Relaxed structures: Ga4PAs3

In Ga4PAs3, one As atom in 12 (site 6 of 6) was replaced by C or Te. All runs used one cell of 32 atoms, in which the atoms and the lattice relaxed.

Ga4PAs3 (started in Cm), relaxed in HSE06:
32
Lattice="0.6068 3.9791 -6.8663 -0.6074 3.9781 6.8656 13.0472 -1.9903 -0.0003" pbc="T T T"
Ga 6.991 1.989 -5.101
As 1.162 3.979 -4.496
Ga 3.61 3.979 -4.283
P 10.887 3.978 -3.638
Ga 13.26 3.978 -3.433
P 7.615 1.989 -2.799
Ga 9.992 1.989 -2.625
As 4.3 3.978 -1.94
Ga 6.755 3.978 -1.759
As 0.919 1.989 -1.086
As 0.919 5.968 -1.087
Ga 3.368 1.989 -0.866
Ga 3.367 5.968 -0.867
As 10.61 1.989 -0.228
As 10.609 5.967 -0.229
Ga 13.046 1.988 -0.008
As 7.295 -0.001 0.653
As 7.295 3.978 0.653
Ga 9.731 -0.001 0.91
Ga 9.731 3.978 0.91
As 3.938 1.989 1.513
As 3.938 5.967 1.513
Ga 6.384 1.989 1.765
As 0.555 3.978 2.37
Ga 3.002 3.978 2.583
P 10.28 3.978 3.228
Ga 12.652 3.977 3.433
P 7.008 1.988 4.067
Ga 9.385 1.988 4.241
As 3.693 3.978 4.926
Ga 6.148 3.978 5.107
Ga 12.439 1.988 6.858

C substituting for As (site 6 of 6) in Ga4PAs3 (Cm), 1 in 12, relaxed in r2SCAN:
32
Lattice="0.6 3.9168 -6.7596 -0.6012 3.9041 6.7521 12.8766 -1.9572 -0.0013" pbc="T T T"
Ga 6.87 1.976 -5.057
As 1.128 3.944 -4.457
Ga 3.522 3.893 -4.213
P 10.829 3.907 -3.525
Ga 13.118 0.006 -3.375
Ga 0.317 5.868 -3.051
P 7.453 1.959 -2.762
Ga 9.83 1.967 -2.579
As 4.167 3.972 -1.887
Ga 6.609 3.932 -1.73
C 0.897 5.865 -1.079
As 0.881 1.952 -1.031
Ga 3.286 1.956 -0.884
Ga 2.903 5.869 -0.904
As 10.559 1.985 -0.243
Ga 0.134 4.196 -0.166
As 10.568 5.831 -0.24
Ga 0.136 7.537 -0.168
As 7.303 -0.004 0.649
As 7.199 3.909 0.634
Ga 9.763 -0.003 0.918
Ga 9.611 3.91 0.885
As 3.839 5.869 1.397
As 3.89 1.944 1.481
Ga 6.308 1.936 1.729
As 0.537 3.877 2.303
Ga 2.941 3.932 2.545
P 10.15 3.91 3.179
P 6.916 1.948 4.004
Ga 9.271 1.942 4.182
As 3.584 3.841 4.878
Ga 6.034 3.886 5.045

C substituting for As (site 6 of 6) in Ga4PAs3 (Cm), 1 in 12, relaxed in PBEsol:
32
Lattice="0.5991 3.9068 -6.7469 -0.6012 3.8987 6.742 12.8439 -1.9548 -0.0041" pbc="T T T"
Ga 6.852 1.971 -5.05
As 1.114 3.942 -4.454
Ga 3.508 3.879 -4.204
P 10.803 3.897 -3.514
Ga 13.09 0.003 -3.37
Ga 0.316 5.855 -3.039
P 7.43 1.954 -2.759
Ga 9.801 1.961 -2.577
As 4.156 3.968 -1.882
Ga 6.595 3.924 -1.728
C 0.893 5.853 -1.077
As 0.872 1.949 -1.023
Ga 3.279 1.949 -0.886
Ga 2.892 5.855 -0.904
As 10.534 1.981 -0.245
Ga 0.139 4.191 -0.167
As 10.544 5.82 -0.239
Ga 0.142 7.517 -0.168
As 7.293 -0.004 0.647
As 7.18 3.9 0.633
Ga 9.749 -0.003 0.921
Ga 9.59 3.901 0.888
As 3.825 5.858 1.389
As 3.874 1.939 1.477
Ga 6.289 1.93 1.726
As 0.525 3.865 2.295
Ga 2.93 3.925 2.543
P 10.124 3.904 3.177
P 6.898 1.945 3.995
Ga 9.247 1.94 4.172
As 3.575 3.829 4.872
Ga 6.022 3.878 5.037

C substituting for As (site 6 of 6) in Ga4PAs3 (Cm), 1 in 12, relaxed in HSE06:
32
Lattice="0.6016 3.9257 -6.7751 -0.6033 3.9136 6.7679 12.9175 -1.9625 -0.0014" pbc="T T T"
Ga 6.894 1.98 -5.069
As 1.132 3.955 -4.468
Ga 3.531 3.9 -4.223
P 10.863 3.915 -3.532
Ga 0.316 5.882 -3.053
P 7.476 1.963 -2.768
Ga 9.86 1.971 -2.585
As 4.181 3.984 -1.89
Ga 6.632 3.941 -1.734
C 0.899 5.879 -1.081
As 0.883 1.957 -1.031
Ga 3.294 1.96 -0.888
Ga 2.905 5.882 -0.908
As 10.593 1.989 -0.244
Ga 0.132 4.21 -0.169
As 10.602 5.844 -0.24
Ga 0.135 7.551 -0.17
As 7.223 3.917 0.635
As 7.329 -0.005 0.65
Ga 9.797 -0.003 0.921
Ga 9.642 3.919 0.888
As 3.853 5.883 1.397
As 3.904 1.949 1.484
Ga 6.329 1.94 1.733
As 0.538 3.885 2.307
Ga 2.947 3.943 2.551
P 10.181 3.919 3.187
Ga 12.554 3.919 3.385
P 6.938 1.952 4.013
Ga 9.3 1.945 4.191
As 3.596 3.848 4.891
Ga 6.055 3.894 5.057

Te substituting for As (site 6 of 6) in Ga4PAs3 (Cm), 1 in 12, relaxed in r2SCAN:
32
Lattice="0.5943 4.0028 -6.8872 -0.6043 4.024 6.8986 13.1006 -2.0231 0.016" pbc="T T T"
Ga 7.034 1.982 -5.09
As 1.162 3.994 -4.493
Ga 3.63 4.014 -4.292
P 10.868 3.999 -3.647
P 7.662 1.992 -2.793
Ga 10.03 1.983 -2.629
As 4.348 3.975 -1.948
Ga 6.816 3.99 -1.758
As 0.937 2.007 -1.11
Te 0.942 6.021 -1.076
Ga 3.401 1.997 -0.845
Ga 3.64 6.009 -0.824
As 10.598 1.99 -0.209
As 10.587 6.019 -0.204
Ga 13 -1.87 0.082
Ga 12.998 1.833 0.089
As 7.285 -0.006 0.665
As 7.315 4.007 0.674
Ga 9.709 -0.01 0.923
Ga 9.752 4.001 0.94
As 3.964 2.007 1.535
As 3.972 6.017 1.583
Ga 6.421 2.004 1.79
As 0.562 4.036 2.4
Ga 3.025 3.996 2.601
Ga 12.625 -0.011 3.282
P 10.303 4.006 3.259
Ga 12.661 4 3.463
P 7.036 2.005 4.096
Ga 9.413 2.006 4.262
As 3.743 4.046 4.943
Ga 6.207 4.018 5.129

Te substituting for As (site 6 of 6) in Ga4PAs3 (Cm), 1 in 12, relaxed in PBEsol:
32
Lattice="0.6027 3.9978 -6.8924 -0.6088 4.0003 6.8933 13.0824 -2.0095 0.0049" pbc="T T T"
Ga 7.029 1.985 -5.097
As 1.168 3.981 -4.497
Ga 3.629 4.011 -4.3
P 10.857 3.993 -3.663
P 7.656 1.994 -2.805
Ga 10.019 1.985 -2.643
As 4.35 3.961 -1.961
Ga 6.813 3.986 -1.769
As 0.944 2 -1.118
Te 0.95 6.002 -1.084
Ga 3.401 1.996 -0.85
Ga 3.642 5.993 -0.836
As 10.583 1.986 -0.225
As 10.573 5.995 -0.229
Ga 12.98 -1.852 0.073
Ga 12.984 1.836 0.072
As 7.275 -0.006 0.656
As 7.307 3.992 0.659
Ga 9.699 -0.009 0.913
Ga 9.74 3.991 0.929
As 3.961 1.997 1.527
As 3.965 5.994 1.573
Ga 6.414 2 1.783
As 0.56 4.021 2.397
Ga 3.018 3.978 2.591
P 10.283 3.99 3.243
Ga 12.604 -0.008 3.275
Ga 12.634 3.992 3.448
P 7.024 1.995 4.083
Ga 9.394 1.999 4.248
As 3.738 4.029 4.93
Ga 6.199 4.002 5.116

Te substituting for As (site 6 of 6) in Ga4PAs3 (Cm), 1 in 12, relaxed in HSE06:
32
Lattice="0.5955 4.0155 -6.9078 -0.607 4.0327 6.9167 13.1395 -2.0309 0.0163" pbc="T T T"
Ga 7.054 1.988 -5.106
As 1.166 4.005 -4.506
Ga 3.641 4.026 -4.306
P 10.901 4.009 -3.657
P 7.684 1.997 -2.803
Ga 10.059 1.987 -2.637
As 4.358 3.985 -1.955
Ga 6.834 4.001 -1.765
As 0.939 2.013 -1.114
Te 0.942 6.037 -1.081
Ga 3.411 2.002 -0.848
Ga 3.648 6.025 -0.828
As 10.63 1.994 -0.211
As 10.617 6.032 -0.208
Ga 13.038 -1.878 0.082
Ga 13.038 1.837 0.088
As 7.31 -0.008 0.667
As 7.335 4.016 0.674
Ga 9.743 -0.012 0.926
Ga 9.778 4.01 0.942
As 3.975 2.011 1.538
As 3.981 6.032 1.585
Ga 6.44 2.007 1.794
As 0.564 4.047 2.407
Ga 3.034 4.005 2.607
Ga 12.663 -0.014 3.292
P 10.331 4.014 3.266
Ga 12.696 4.008 3.471
P 7.056 2.009 4.107
Ga 9.439 2.01 4.273
As 3.752 4.055 4.956
Ga 6.225 4.026 5.143
